Relaxed structures: Ti2CN

In Ti2CN, one Ti atom in 14 was replaced by Mn, Zr or Pb. All runs used one cell of 28 atoms, in which the atoms and the lattice relaxed.

Mn substituting for Ti in Ti2CN (R-3m), 1 in 14, spin-polarized, relaxed in PBE (VASP):
{"group": "R3", "cell": {"a": 7.992, "c": 14.853}, "sites": [["C", "3a", 0, 0, 0.4282], ["C", "9b", 0.0475, 0.2385, 0.0949], ["C", "9b", 0.1455, 0.7135, 0.4277], ["Mn", "3a", 0, 0, 0.6877], ["N", "3a", 0, 0, 0.9281], ["N", "9b", 0.0451, 0.2346, 0.5955], ["N", "9b", 0.1422, 0.714, 0.9285], ["Ti", "3a", 0, 0, 0.1776], ["Ti", "9b", 0.048, 0.24, 0.3458], ["Ti", "9b", 0.0497, 0.2374, 0.8436], ["Ti", "9b", 0.1427, 0.7156, 0.6784], ["Ti", "9b", 0.1433, 0.7133, 0.1784]]}

Zr substituting for Ti in Ti2CN (R-3m), 1 in 14, relaxed in PBE (VASP):
{"group": "R3", "cell": {"a": 8.077, "c": 15.014}, "sites": [["C", "3a", 0, 0, 0.8573], ["C", "9b", 0.0471, 0.2375, 0.5239], ["C", "9b", 0.1374, 0.716, 0.859], ["N", "3a", 0, 0, 0.3576], ["N", "9b", 0.0497, 0.246, 0.0218], ["N", "9b", 0.1434, 0.7141, 0.3573], ["Ti", "3a", 0, 0, 0.6066], ["Ti", "9b", 0.0458, 0.2347, 0.7749], ["Ti", "9b", 0.048, 0.2395, 0.2737], ["Ti", "9b", 0.1424, 0.7163, 0.6053], ["Ti", "9b", 0.1437, 0.7117, 0.1085], ["Zr", "3a", 0, 0, 0.1058]]}

Pb substituting for Ti in Ti2CN (R-3m), 1 in 14, relaxed in PBE (VASP):
{"group": "R3", "cell": {"a": 8.139, "c": 15.095}, "sites": [["C", "3a", 0, 0, 0.429], ["C", "9b", 0.0453, 0.2369, 0.0948], ["C", "9b", 0.1303, 0.7173, 0.4319], ["N", "3a", 0, 0, 0.9286], ["N", "9b", 0.0486, 0.2512, 0.5902], ["N", "9b", 0.1429, 0.713, 0.9287], ["Pb", "3a", 0, 0, 0.6833], ["Ti", "3a", 0, 0, 0.1778], ["Ti", "9b", 0.0457, 0.2312, 0.3463], ["Ti", "9b", 0.0545, 0.2434, 0.8459], ["Ti", "9b", 0.145, 0.7086, 0.6794], ["Ti", "9b", 0.1481, 0.7227, 0.1766]]}
